Mn2Co2Pt2AlGa (P-4m2)

Mn2Co2Pt2AlGa was built from MnCoPtAl (F-43m) by making a 1 + 1 superlattice of Al and Ga (110) planes.

How was it computed?
VASP relaxed the cell in PBEsol, with PBE PAW potentials (Al, Mn_pv, Co, Ga_d, Pt), a 500 eV cutoff, Gaussian smearing of 0.1 eV. That geometry also served for r2SCAN (VASP). A copy was also relaxed with the machine-learned potential PET-OMat-S.

Computing times, on virtual CPUs of a shared Intel Xeon server
Method | k-points | One run
PBEsol (VASP) | 9×9×6 | not given
r2SCAN (VASP) | 9×9×6 | not given
mBEEF (VASP) | 9×9×6 | not given
PET-OMat-S | n/a | under 1 s on 1 CPU
PBEsol+DMFT (w2dynamics) | 8×8×6 | 14 min on 8 CPUs
One run is the wall time to compute the 8-atom cell from scratch, at fixed geometry with those k-points, plus any analysis of its bands, orbitals and charges, which differs between methods. DMFT's k-points and times are for primitive cells, which can have fewer atoms, and one run covers its bands and all the iterations of its loop.

The formation energy's elemental references include antiferromagnetic fcc Mn. The spins were started parallel, and another order may lie lower.

What does the calculation predict?
Method | Formation energy (eV/atom) | Spin moment per atom (μB) | Volume per atom (Å³) | Bulk modulus (GPa)
PBEsol | −0.437 | 1.25 | 12.95 | n/a
PET-OMat-S | −0.470 | n/a | 13.43 | 171
r2SCAN | n/a | 1.26 | n/a | n/a

It has no band gap in PBEsol. Dynamical mean-field theory (PBEsol+DMFT in w2dynamics; U = 7.3 eV and J = 0.88 eV on Co d; U = 6 eV and J = 0.76 eV on Mn d) describes the paramagnet at 600 K. Such results depend on U and J. The paramagnet is a bad metal, in which d electrons of Mn scatter too strongly to form quasiparticles, so it has no mass enhancement. It has unscreened d moments of up to 3.7 μB.

What is known of its stability?
At 0 K, PET-OMat-S finds no imaginary vibration in a supercell of 64 atoms.

Where are the atoms?
The crystal is tetragonal (P-4m2). Its primitive cell in JSON:
{"lattice_angstrom": [[0.0, 0.0, -4.1842], [0.0, -4.1842, 0.0], [-5.9177, 0.0, 0.0]], "species": ["Ga", "Al", "Mn", "Mn", "Co", "Co", "Pt", "Pt"], "fractional": [[0.0, 0.0, 0.5], [0.5, 0.5, 0.0], [0.0, 0.0, 0.0], [0.5, 0.5, 0.5], [0.0, 0.5, 0.25], [0.5, 0.0, 0.75], [0.0, 0.5, 0.7529], [0.5, 0.0, 0.2471]]}